Relaxed structures: BaGeSi

In BaGeSi, every Ge atom was replaced by As or Sb. Each began in the structure of BaGeSi, and the atoms and the lattice relaxed within its symmetry.

BaGeSi (P-6m2), relaxed in r2SCAN (our DFT code):
{"group": "P-6m2", "cell": {"a": 4.326, "c": 4.975}, "sites": [["Ba", "1a", 0, 0, 0], ["Ge", "1d", "1/3", "2/3", 0.5], ["Si", "1f", "2/3", "1/3", 0.5]]}

BaGeSi (P-6m2), relaxed in PBEsol (our DFT code):
{"group": "P-6m2", "cell": {"a": 4.291, "c": 4.848}, "sites": [["Ba", "1a", 0, 0, 0], ["Ge", "1d", "1/3", "2/3", 0.5], ["Si", "1f", "2/3", "1/3", 0.5]]}

BaGeSi (P-6m2), relaxed in AM05 (VASP):
{"group": "P-6m2", "cell": {"a": 4.283, "c": 4.869}, "sites": [["Ba", "1a", 0, 0, 0], ["Ge", "1d", "1/3", "2/3", 0.5], ["Si", "1f", "2/3", "1/3", 0.5]]}

BaGeSi (P-6m2), relaxed in vdW-DF3-opt2 (Quantum ESPRESSO):
{"group": "P-6m2", "cell": {"a": 4.358, "c": 4.85}, "sites": [["Ba", "1a", 0, 0, 0], ["Ge", "1d", "1/3", "2/3", 0.5], ["Si", "1f", "2/3", "1/3", 0.5]]}

BaGeSi (P-6m2), relaxed in SCAN (VASP):
{"group": "P-6m2", "cell": {"a": 4.336, "c": 4.941}, "sites": [["Ba", "1a", 0, 0, 0], ["Ge", "1d", "1/3", "2/3", 0.5], ["Si", "1f", "2/3", "1/3", 0.5]]}

BaGeSi (P-6m2), relaxed in rev-vdW-DF2 (CP2K):
{"group": "P-6m2", "cell": {"a": 4.429, "c": 4.873}, "sites": [["Ba", "1a", 0, 0, 0], ["Ge", "1d", "1/3", "2/3", 0.5], ["Si", "1f", "2/3", "1/3", 0.5]]}

BaAsSi (P-6m2), relaxed in PBEsol (our DFT code):
{"group": "P-6m2", "cell": {"a": 4.398, "c": 4.753}, "sites": [["As", "1d", "1/3", "2/3", 0.5], ["Ba", "1a", 0, 0, 0], ["Si", "1f", "2/3", "1/3", 0.5]]}

BaAsSi (P-6m2), relaxed in AM05 (VASP):
{"group": "P-6m2", "cell": {"a": 4.399, "c": 4.77}, "sites": [["As", "1d", "1/3", "2/3", 0.5], ["Ba", "1a", 0, 0, 0], ["Si", "1f", "2/3", "1/3", 0.5]]}

BaAsSi (P-6m2), relaxed in vdW-DF3-opt2 (Quantum ESPRESSO):
{"group": "P-6m2", "cell": {"a": 4.48, "c": 4.756}, "sites": [["As", "1d", "1/3", "2/3", 0.5], ["Ba", "1a", 0, 0, 0], ["Si", "1f", "2/3", "1/3", 0.5]]}

BaAsSi (P-6m2), relaxed in SCAN (VASP):
{"group": "P-6m2", "cell": {"a": 4.461, "c": 4.83}, "sites": [["As", "1d", "1/3", "2/3", 0.5], ["Ba", "1a", 0, 0, 0], ["Si", "1f", "2/3", "1/3", 0.5]]}

BaAsSi (P-6m2), relaxed in rev-vdW-DF2 (CP2K):
{"group": "P-6m2", "cell": {"a": 4.544, "c": 4.752}, "sites": [["As", "1d", "1/3", "2/3", 0.5], ["Ba", "1a", 0, 0, 0], ["Si", "1f", "2/3", "1/3", 0.5]]}

BaSbSi (P-6m2), unstable to distortion according to a learned potential, relaxed in PBEsol (our DFT code):
{"group": "P-6m2", "cell": {"a": 4.716, "c": 4.75}, "sites": [["Ba", "1a", 0, 0, 0], ["Sb", "1d", "1/3", "2/3", 0.5], ["Si", "1f", "2/3", "1/3", 0.5]]}

BaSbSi (P-6m2), unstable to distortion according to a learned potential, relaxed in AM05 (VASP):
{"group": "P-6m2", "cell": {"a": 4.718, "c": 4.779}, "sites": [["Ba", "1a", 0, 0, 0], ["Sb", "1d", "1/3", "2/3", 0.5], ["Si", "1f", "2/3", "1/3", 0.5]]}

BaSbSi (P-6m2), unstable to distortion according to a learned potential, relaxed in vdW-DF3-opt2 (Quantum ESPRESSO):
{"group": "P-6m2", "cell": {"a": 4.791, "c": 4.752}, "sites": [["Ba", "1a", 0, 0, 0], ["Sb", "1d", "1/3", "2/3", 0.5], ["Si", "1f", "2/3", "1/3", 0.5]]}

BaSbSi (P-6m2), unstable to distortion according to a learned potential, relaxed in SCAN (VASP):
{"group": "P-6m2", "cell": {"a": 4.769, "c": 4.879}, "sites": [["Ba", "1a", 0, 0, 0], ["Sb", "1d", "1/3", "2/3", 0.5], ["Si", "1f", "2/3", "1/3", 0.5]]}

BaSbSi (P-6m2), unstable to distortion according to a learned potential, relaxed in rev-vdW-DF2 (CP2K):
{"group": "P-6m2", "cell": {"a": 4.858, "c": 4.784}, "sites": [["Ba", "1a", 0, 0, 0], ["Sb", "1d", "1/3", "2/3", 0.5], ["Si", "1f", "2/3", "1/3", 0.5]]}

BaSbSi (P-6m2), held on the lattice of BaGeSi, relaxed in r2SCAN (our DFT code):
{"group": "P-6m2", "cell": {"a": 4.325, "c": 4.975}, "sites": [["Ba", "1a", 0, 0, 0], ["Sb", "1d", "1/3", "2/3", 0.5], ["Si", "1f", "2/3", "1/3", 0.5]]}

BaSbSi (P-6m2), held on the lattice of BaGeSi, relaxed in PBEsol (our DFT code):
{"group": "P-6m2", "cell": {"a": 4.291, "c": 4.848}, "sites": [["Ba", "1a", 0, 0, 0], ["Sb", "1d", "1/3", "2/3", 0.5], ["Si", "1f", "2/3", "1/3", 0.5]]}

BaSbSi (P-6m2), held on the lattice of BaGeSi, relaxed in AM05 (VASP):
{"group": "P-6m2", "cell": {"a": 4.283, "c": 4.869}, "sites": [["Ba", "1a", 0, 0, 0], ["Sb", "1d", "1/3", "2/3", 0.5], ["Si", "1f", "2/3", "1/3", 0.5]]}

BaSbSi (P-6m2), held on the lattice of BaGeSi, relaxed in vdW-DF3-opt2 (Quantum ESPRESSO):
{"group": "P-6m2", "cell": {"a": 4.358, "c": 4.85}, "sites": [["Ba", "1a", 0, 0, 0], ["Sb", "1d", "1/3", "2/3", 0.5], ["Si", "1f", "2/3", "1/3", 0.5]]}

BaSbSi (P-6m2), held on the lattice of BaGeSi, relaxed in SCAN (VASP):
{"group": "P-6m2", "cell": {"a": 4.335, "c": 4.941}, "sites": [["Ba", "1a", 0, 0, 0], ["Sb", "1d", "1/3", "2/3", 0.5], ["Si", "1f", "2/3", "1/3", 0.5]]}

BaSbSi (P-6m2), held on the lattice of BaGeSi, relaxed in rev-vdW-DF2 (CP2K):
{"group": "P-6m2", "cell": {"a": 4.429, "c": 4.873}, "sites": [["Ba", "1a", 0, 0, 0], ["Sb", "1d", "1/3", "2/3", 0.5], ["Si", "1f", "2/3", "1/3", 0.5]]}
